Relaxed structures from a DFT study of Pd on Hf's site in HfO2 (P42/nmc)

They can include metastable forms and reference structures, such as a clean host or a free molecule. Learned potentials proposed many of the starting structures, and made any amorphous part.

A periodic cell (Hf19O40Pd, charge -1, net moment 1 μB), relaxed in DD-RSH-CAM:
60
Lattice="3.5764 7.1528 -5.2019 3.5764 7.1528 5.2019 7.1528 -3.5764 -5.2019" pbc="T T T"
O 9.778 2.747 -7.968
O 8.111 4.705 -7.389
Hf 10.014 4.504 -6.477
Hf 6.372 4.42 -6.368
O 6.383 6.343 -5.612
O 6.136 2.591 -5.483
O 9.876 2.731 -5.421
O 9.725 6.245 -5.373
O 13.348 9.738 -5.403
O 4.576 4.56 -5.016
O 8.055 8.171 -5.036
O 8.138 0.96 -4.83
O 7.929 4.428 -4.807
O 11.5 7.942 -4.81
Hf 8.17 -0.912 -3.966
Hf 4.437 2.713 -4.05
Hf 7.954 6.375 -4.013
Hf 11.663 9.788 -3.979
Hf 4.412 6.227 -3.812
Hf 8.184 9.829 -3.839
Hf 4.681 -0.898 -3.736
Hf 8.112 2.702 -3.724
Hf 11.444 6.209 -3.696
O 6.253 5.875 -3.067
O 6.349 10.215 -3.096
O 6.196 2.723 -2.913
O 9.979 2.654 -2.857
O 9.962 9.818 -2.802
O 6.48 -0.892 -2.735
O 9.636 6.183 -2.746
O 8 8.085 -2.493
O 4.633 0.846 -2.382
O 4.265 4.358 -2.437
O 8.297 11.718 -2.441
O 8.097 1.086 -2.193
O 11.579 7.871 -2.239
O 4.683 8.013 -2.239
O 8.061 4.186 -2.124
Hf 2.766 0.911 -1.523
Hf 6.125 4.386 -1.493
Hf 6.456 11.665 -1.474
Hf 9.684 8 -1.343
Hf 6.348 0.887 -1.217
Hf 2.588 4.51 -1.176
Hf 9.814 4.466 -1.146
Pd 6.268 8.011 -0.909
O 5.93 6.137 -0.516
O 6.583 9.912 -0.532
O 2.448 2.613 -0.439
O 6.354 2.72 -0.218
O 9.885 6.325 -0.151
O 4.372 4.35 0.168
O 7.951 7.925 0.202
O 4.394 8.106 0.349
O 0.725 0.821 0.408
O 8.186 4.509 0.43
Hf 4.545 6.17 1.174
O 6.313 6.52 2.096
O 6.24 9.586 2.09
O 4.404 8.154 3.002

A periodic cell (Hf19O40Pd, charge -2), relaxed in DD-RSH-CAM:
60
Lattice="3.5764 7.1528 -5.2019 3.5764 7.1528 5.2019 7.1528 -3.5764 -5.2019" pbc="T T T"
O 9.756 2.358 -8.171
O 8.067 4.499 -7.471
Hf 6.259 4.531 -6.414
Hf 9.758 4.61 -6.417
O 6.385 2.711 -5.498
O 9.752 2.772 -5.541
O 13.592 9.761 -5.519
O 6.343 6.361 -5.448
O 9.777 6.394 -5.415
O 11.645 8.036 -4.959
O 7.99 8.214 -5.035
O 8.087 0.967 -4.923
O 4.773 4.486 -4.833
O 8.056 4.564 -4.84
Hf 7.989 -0.828 -4.037
Hf 4.424 2.67 -3.918
Hf 8.04 2.757 -3.875
Hf 4.454 6.251 -3.865
Hf 7.96 6.465 -3.933
Hf 11.601 9.822 -3.922
Hf 11.471 6.302 -3.794
Hf 8.087 9.858 -3.826
O 2.613 2.584 -2.966
O 9.882 2.615 -2.952
O 6.22 2.608 -2.884
O 6.287 6.001 -2.9
O 9.7 5.991 -2.885
O 6.19 9.819 -2.94
O 9.876 9.95 -2.858
O 6.289 -0.871 -2.843
O 8.203 8.071 -2.548
O 8.028 0.947 -2.355
O 4.441 0.874 -2.341
O 4.394 4.329 -2.272
O 4.24 7.709 -2.338
O 11.474 7.901 -2.333
O 8.077 11.614 -2.314
O 8.027 4.147 -2.143
Hf 6.235 1 -1.36
Hf 6.187 4.524 -1.36
Hf 6.235 11.68 -1.396
Hf 2.651 0.951 -1.329
Hf 9.834 4.447 -1.276
Hf 2.589 4.544 -1.286
Pd 5.532 8.767 -1.325
Hf 9.712 8.098 -1.246
O 2.487 2.711 -0.363
O 9.984 6.272 -0.335
O 6.633 10.015 -0.318
O 6.3 2.754 -0.226
O 6.32 6.001 -0.025
O 0.909 0.874 0.302
O 4.268 4.465 0.297
O 8.289 8.007 0.346
O 4.48 8.117 0.283
O 8.397 4.446 0.408
Hf 4.561 6.253 1.28
Hf 8.001 6.257 1.328
O 6.254 6.264 2.43
O 4.452 8 2.86

A periodic cell (Hf19O40Pd, charge -3, net moment 1 μB), relaxed in DD-RSH-CAM:
60
Lattice="3.5764 7.1528 -5.2019 3.5764 7.1528 5.2019 7.1528 -3.5764 -5.2019" pbc="T T T"
O 9.781 2.39 -8.138
O 8.162 4.511 -7.52
Hf 9.944 4.521 -6.458
Hf 6.403 4.484 -6.425
O 9.573 2.708 -5.592
O 9.625 6.31 -5.565
O 6.322 6.297 -5.467
O 13.336 9.729 -5.487
O 6.317 2.703 -5.424
O 4.524 4.443 -4.961
O 7.947 8.197 -4.957
O 7.989 0.879 -4.794
O 7.95 4.487 -4.843
O 11.091 8.106 -4.689
Hf 8.046 -1.047 -4.003
Hf 8.049 6.371 -3.971
Hf 4.516 2.696 -3.852
Hf 4.467 6.233 -3.86
Hf 11.599 6.258 -3.872
Hf 8.167 9.927 -3.859
Hf 11.643 9.877 -3.931
Hf 8.086 2.691 -3.838
O 9.774 5.857 -2.988
O 6.258 10.045 -3.02
O 6.338 -0.707 -2.906
O 2.699 2.595 -2.93
O 6.229 2.665 -2.853
O 9.941 2.663 -2.936
O 6.279 6.032 -2.942
O 9.931 9.932 -2.782
O 4.289 7.97 -2.571
O 8.351 7.898 -2.523
O 8.209 11.671 -2.361
O 4.494 0.95 -2.304
O 4.438 4.402 -2.293
O 8.035 4.211 -2.198
O 11.552 7.795 -2.225
O 8.078 1.153 -2.142
Hf 9.872 4.411 -1.369
Hf 6.255 4.589 -1.353
Hf 6.381 11.641 -1.424
Hf 2.724 0.903 -1.331
Hf 6.285 1.009 -1.265
Hf 2.63 4.476 -1.263
Pd 6.831 8.708 -1.301
Hf 9.859 8.076 -1.183
O 2.441 2.652 -0.367
O 9.929 6.214 -0.339
O 6.156 2.873 -0.21
O 5.821 10.176 -0.191
O 6.273 6.097 -0.059
O 0.848 0.759 0.156
O 4.204 4.51 0.305
O 8.252 4.492 0.325
O 4.235 8.025 0.295
O 8.21 8.048 0.352
Hf 4.642 6.31 1.302
Hf 8.102 6.258 1.331
O 6.374 6.296 2.413
O 4.548 7.966 2.826

A periodic cell (Hf19O40Pd, charge -4), relaxed in DD-RSH-CAM:
60
Lattice="3.5764 7.1528 -5.2019 3.5764 7.1528 5.2019 7.1528 -3.5764 -5.2019" pbc="T T T"
O 9.798 2.597 -8.06
O 8.139 4.634 -7.387
Hf 10.043 4.546 -6.58
Hf 6.372 4.455 -6.367
O 9.535 2.796 -5.552
O 6.347 2.641 -5.455
O 6.317 6.307 -5.452
O 9.609 6.268 -5.548
O 13.332 9.636 -5.467
O 4.552 4.4 -4.96
O 7.921 8.231 -4.979
O 8.031 0.893 -4.825
O 7.8 4.504 -4.698
O 10.983 8.101 -4.657
Hf 8.073 -1.076 -4.081
Hf 4.519 2.564 -3.998
Hf 8.023 6.416 -3.975
Hf 4.499 6.197 -3.854
Hf 11.558 6.208 -3.892
Hf 11.665 9.819 -3.925
Hf 8.033 2.691 -3.812
Hf 8.196 9.918 -3.805
O 6.245 10.218 -3.208
O 6.411 -0.833 -2.884
O 9.924 2.667 -2.921
O 6.299 6.035 -2.911
O 9.711 5.973 -2.924
O 6.152 2.679 -2.85
O 9.986 10.024 -2.79
O 4.451 7.977 -2.611
O 8.307 8.077 -2.526
O 8.213 11.685 -2.382
O 4.504 0.82 -2.293
O 4.358 4.491 -2.317
O 11.621 7.875 -2.296
O 8.025 1.204 -2.148
O 8.002 4.165 -2.091
Hf 6.348 11.571 -1.506
Hf 2.692 0.89 -1.375
Hf 6.165 4.576 -1.369
Hf 9.85 4.342 -1.32
Hf 6.265 1.001 -1.239
Hf 2.605 4.578 -1.204
Hf 9.868 7.987 -1.221
Pd 6.873 8.866 -1.071
O 2.407 2.668 -0.513
O 10.124 6.157 -0.42
O 5.585 10.227 -0.297
O 6.159 2.882 -0.201
O 6.345 6.015 0
O 0.873 0.689 0.118
O 4.229 4.534 0.257
O 4.233 7.992 0.26
O 8.419 4.467 0.441
O 8.519 7.862 0.434
Hf 4.617 6.292 1.298
Hf 8.07 6.196 1.45
O 6.298 9.605 2.103
O 6.296 6.328 2.436
O 4.486 8.014 2.792

A periodic cell (Hf19O40Pd, charge +2, net moment 2 μB), relaxed in DD-RSH-CAM:
60
Lattice="3.5764 7.1528 -5.2019 3.5764 7.1528 5.2019 7.1528 -3.5764 -5.2019" pbc="T T T"
O 9.878 2.908 -8.182
O 9.958 6.143 -7.913
O 8.028 4.52 -7.607
Hf 9.885 4.373 -6.596
Hf 6.276 4.416 -6.516
Hf 9.879 7.892 -6.28
O 5.997 2.625 -5.493
O 10.049 2.632 -5.544
O 6.381 6.254 -5.541
O 9.893 6.052 -5.31
O 8.021 4.257 -5.072
O 8.066 0.889 -4.984
O 4.4 4.634 -5.027
O 11.545 8.016 -4.849
O 8.247 7.96 -4.639
Hf 4.41 2.856 -3.99
Hf 8.068 6.023 -4.021
Hf 11.62 9.923 -4.02
Hf 8.061 9.826 -3.886
Hf 8.121 -0.901 -3.819
Hf 8.043 2.594 -3.831
Hf 4.581 6.302 -3.841
Hf 11.567 6.303 -3.757
Hf 4.59 -0.855 -3.688
O 9.862 2.522 -2.961
O 6.205 2.806 -2.955
O 6.36 6.006 -2.984
O 6.286 10.204 -2.981
O 2.704 2.615 -2.835
O 9.87 9.742 -2.835
O 9.706 6.453 -2.71
O 8.177 4.371 -2.442
O 4.416 4.487 -2.425
O 8.148 11.666 -2.406
O 7.947 0.973 -2.305
O 11.748 8.023 -2.318
O 4.713 8.099 -2.188
O 4.556 0.725 -2.146
O 7.805 8.306 -1.971
Hf 6.318 4.309 -1.485
Hf 2.627 0.848 -1.42
Hf 6.286 11.72 -1.426
Hf 10.001 8.067 -1.311
Hf 2.771 4.333 -1.241
Hf 9.786 4.629 -1.17
Pd 6.195 8.122 -0.791
O 5.971 6.224 -0.594
O 9.553 2.784 -0.373
O 2.758 2.552 -0.253
O 6.335 2.636 -0.303
O 6.281 9.974 -0.311
O 9.739 6.386 -0.085
O 4.541 4.363 0.181
O 7.82 4.67 0.19
O 0.833 0.901 0.313
O 4.706 8.063 0.407
O 7.642 8.042 0.516
Hf 4.44 6.105 1.243
O 6.223 6.363 2.21
O 4.332 8.172 2.924

A periodic cell (Hf19O40Pd, charge -4), relaxed in DD-RSH-CAM:
60
Lattice="3.5764 7.1528 -5.2019 3.5764 7.1528 5.2019 7.1528 -3.5764 -5.2019" pbc="T T T"
O 9.746 2.26 -8.239
O 8.13 4.25 -7.385
Hf 6.25 4.478 -6.528
Hf 9.817 4.618 -6.358
O 6.55 6.323 -5.667
O 6.61 2.681 -5.637
O 9.811 2.711 -5.569
O 13.748 9.76 -5.588
O 9.773 6.485 -5.451
O 8.051 8.244 -5.047
O 11.559 8.195 -4.973
O 8.165 0.871 -4.86
O 4.799 4.419 -4.871
O 8.188 4.559 -4.767
O 11.228 4.612 -4.721
Hf 7.998 6.46 -3.972
Hf 7.966 2.717 -3.924
Hf 4.36 6.268 -3.894
Hf 11.523 6.464 -3.943
Hf 7.948 -0.916 -3.832
Hf 4.221 2.742 -3.839
Hf 7.914 9.945 -3.844
Hf 11.518 9.912 -3.822
O 6.236 5.943 -3.102
O 9.773 2.529 -2.956
O 6.134 2.683 -2.933
O 6.156 10.033 -2.873
O 9.739 9.995 -2.903
O 6.17 -0.77 -2.816
O 9.757 6.085 -2.841
O 2.437 2.64 -2.736
O 8.121 8.088 -2.584
O 4.123 7.941 -2.505
O 4.319 0.964 -2.404
O 11.42 8.029 -2.356
O 7.92 0.943 -2.31
O 4.317 4.321 -2.297
O 7.989 11.627 -2.276
O 8.043 4.076 -2.168
Hf 6.167 4.526 -1.457
Hf 6.135 1.085 -1.364
Hf 6.139 11.602 -1.36
Hf 9.783 4.443 -1.283
Hf 2.491 4.536 -1.302
Hf 9.643 8.055 -1.307
Hf 2.633 1.033 -1.22
O 7.21 6.008 -0.631
Pd 5.766 7.405 -0.52
O 6.381 2.835 -0.307
O 10.027 6.276 -0.295
O 2.759 2.787 -0.229
O 6.212 10.084 -0.012
O 1.132 0.91 0.327
O 4.592 4.562 0.28
O 8.378 8.207 0.337
O 8.644 4.397 0.536
Hf 8.057 6.341 1.173
Hf 4.423 6.282 1.385
O 6.334 5.918 2.121
O 4.498 7.727 3.003

A periodic cell (Hf19O40Pd, charge -2), relaxed in HSE06:
60
Lattice="3.5764 7.1528 -5.2019 3.5764 7.1528 5.2019 7.1528 -3.5764 -5.2019" pbc="T T T"
O 9.81 2.336 -8.21
O 8.12 4.427 -7.583
Hf 6.367 4.491 -6.443
Hf 9.893 4.542 -6.446
O 9.508 2.704 -5.66
O 6.239 6.287 -5.458
O 9.69 6.332 -5.528
O 13.432 9.812 -5.533
O 6.308 2.702 -5.438
O 4.49 4.441 -4.967
O 7.981 0.845 -4.854
O 7.971 4.51 -4.92
O 7.949 8.12 -4.838
O 11.296 8.126 -4.833
Hf 8.092 9.992 -4.009
Hf 8.041 -0.987 -3.882
Hf 8.122 2.689 -3.926
Hf 4.468 6.304 -3.926
Hf 8.034 6.307 -3.885
Hf 11.616 6.275 -3.936
Hf 11.609 9.857 -3.882
Hf 4.538 2.742 -3.768
O 9.932 2.673 -2.961
O 9.849 5.956 -2.968
O 6.254 -0.698 -2.891
O 6.331 2.64 -2.875
O 2.664 2.667 -2.9
O 6.217 6.023 -2.944
O 6.327 9.82 -2.885
O 9.822 9.807 -2.837
O 4.228 7.986 -2.57
O 8.187 11.68 -2.396
O 8.139 0.974 -2.267
O 4.485 4.325 -2.27
O 8.073 4.341 -2.311
O 8.223 7.66 -2.273
O 11.546 7.867 -2.287
O 4.502 1.085 -2.24
Hf 9.893 4.472 -1.39
Hf 6.311 4.602 -1.353
Hf 6.404 11.696 -1.389
Hf 2.743 0.928 -1.272
Hf 6.335 0.988 -1.312
Hf 2.658 4.475 -1.327
Pd 6.979 8.773 -1.273
Hf 9.889 8.076 -1.203
O 2.635 2.703 -0.255
O 6.114 2.835 -0.265
O 9.826 6.23 -0.282
O 5.912 10.065 -0.266
O 6.285 6.12 -0.06
O 0.894 0.895 0.167
O 8.154 4.429 0.249
O 4.205 4.611 0.277
O 4.216 8.018 0.293
O 8.028 8.112 0.343
Hf 8.072 6.214 1.227
Hf 4.682 6.348 1.33
O 6.428 6.311 2.44
O 4.574 7.966 2.844
